Crystal record: Li2Co12P7 (P-6)

The starting structure is Materials Project mp-1191829.

VASP relaxed the atoms and the lattice in PBE, with PBE PAW potentials (Li_sv, P, Co), a 520 eV cutoff, Gaussian smearing of 0.1 eV and 4×4×8 k-points along the computed cell's own vectors. The spins are collinear and spin–orbit coupling is left out, so no moment has an orbital part. An atom's moment is the part within a sphere round it, so the atoms' moments needn't add up to the cell's.

Computing times, on virtual CPUs of a shared server
Method | k-points | Work | Runs | Total CPU time
PBE (VASP) | 4×4×8 | 1 cell of 21 atoms, relaxed | 4 | 5.2 h
A total includes any relaxation, mostly from another method's geometry, and further runs for band edges, spin states, other properties or references, whose cells and meshes can differ.

The PBE formation energy is against the pure elements, each relaxed by the same method, and has no fitted corrections. In a test on known compounds, such values lay typically 0.05 eV per atom from measured enthalpies, and over 0.18 in one case of ten. It doesn't show whether the crystal is stable against other compounds.

Property | Method and value
Net spin moment of the 21-atom cell | PBE gives 0.00 μB
Formation energy | PBE gives −0.654 eV/atom
Volume | PBE gives 11.27 Å³ per atom

In PBE the state given has no atom with a moment of 0.1 μB or more, and no gap or one of under 0.1 eV. Its spins started with sizes of 2.5 μB on Co. The crystal was first relaxed from a start with parallel spins, and two other patterns of signs were then tried at that geometry. Both ended with much the same moments as the first. An order that wasn't tried may lie lower. The relaxation kept the symmetry of the atoms and their starting spins. Any distortions of under 0.02 Å were then averaged out.

The crystal is hexagonal, P-6 (No. 174), with a = 8.899 Å, c = 3.451 Å. These and the sites are of the conventional cell, and the computed one has 21 atoms.

Element | Site | Position | Spin moment in PBE (μB)
Li | 1a | 0, 0, 0 | 0.00
Li | 1d | 1/3, 2/3, 1/2 | 0.00
P | 3j | 0.0775, 0.6237, 0 | 0.00
P | 3k | 0.2565, 0.0418, 1/2 | 0.00
P | 1e | 2/3, 1/3, 0 | 0.00
Co | 3j | 0.1060, 0.3947, 0 | 0.00
Co | 3j | 0.3924, 0.2142, 0 | 0.00
Co | 3k | 0.2281, 0.2788, 1/2 | 0.00
Co | 3k | 0.5312, 0.0951, 1/2 | 0.00